Relaxed structures: MoSi4C5

The amount of N in MoSi4C5 was varied, by putting it in place of one C atom (site 1 of 5) in cells of 30 and 10 atoms. In each cell the atoms and the lattice relaxed.

N substituting for C (site 1 of 5) in MoSi4C5 (R3m), 6.67% N, relaxed in PBEsol (VASP):
30
Lattice="4.606 2.6593 0.0047 4.6021 -2.6525 0.0024 -1.5455 -0.8923 -13.1697" pbc="T T T"
Mo 3.024 -1.794 -12.453
Mo 6.126 -1.656 -12.433
Mo 4.695 0.824 -12.433
C 3.05 -1.779 -10.302
C 1.548 0.879 -10.293
C 4.605 0.904 -10.291
Si 4.601 -0.883 -9.921
Si 1.532 -0.884 -9.728
Si 3.07 1.771 -9.725
C 1.528 -0.887 -7.8
C 3.065 1.769 -7.797
N 4.596 -0.886 -7.731
Si 4.594 -2.648 -7.165
Si 3.069 -0.007 -7.165
Si 6.125 -0.004 -7.162
C 4.592 -2.649 -5.29
C 3.067 -0.008 -5.29
C 6.124 -0.004 -5.283
Si 3.058 -1.774 -4.635
Si 1.527 0.875 -4.647
Si 4.591 0.887 -4.644
C 1.522 0.871 -2.765
C 4.585 0.884 -2.763
C 3.058 -1.774 -2.743
Si -0.006 -0.014 -2.112
Si 3.054 0.004 -2.11
Si 6.115 -0.009 -2.143
C 6.052 -0.045 -0.292
C 0.101 -0.054 -0.226
C 3.073 0.117 -0.223

N substituting for C (site 1 of 5) in MoSi4C5 (R3m), 20% N, relaxed in PBEsol (VASP):
10
Lattice="-3.0355 0 0 1.5178 2.6288 0 1.5178 -0.8763 -13.9007" pbc="T T T"
Mo 1.518 0.876 -13.206
Si 0 1.753 -10.995
C 1.518 0.876 -10.863
N 0 1.753 -7.813
Si 0 0 -7.321
C 0 0 -5.451
Si -1.518 0.876 -4.792
C -1.518 0.876 -2.912
Si 0 0 -2.266
C 0 0 -0.409
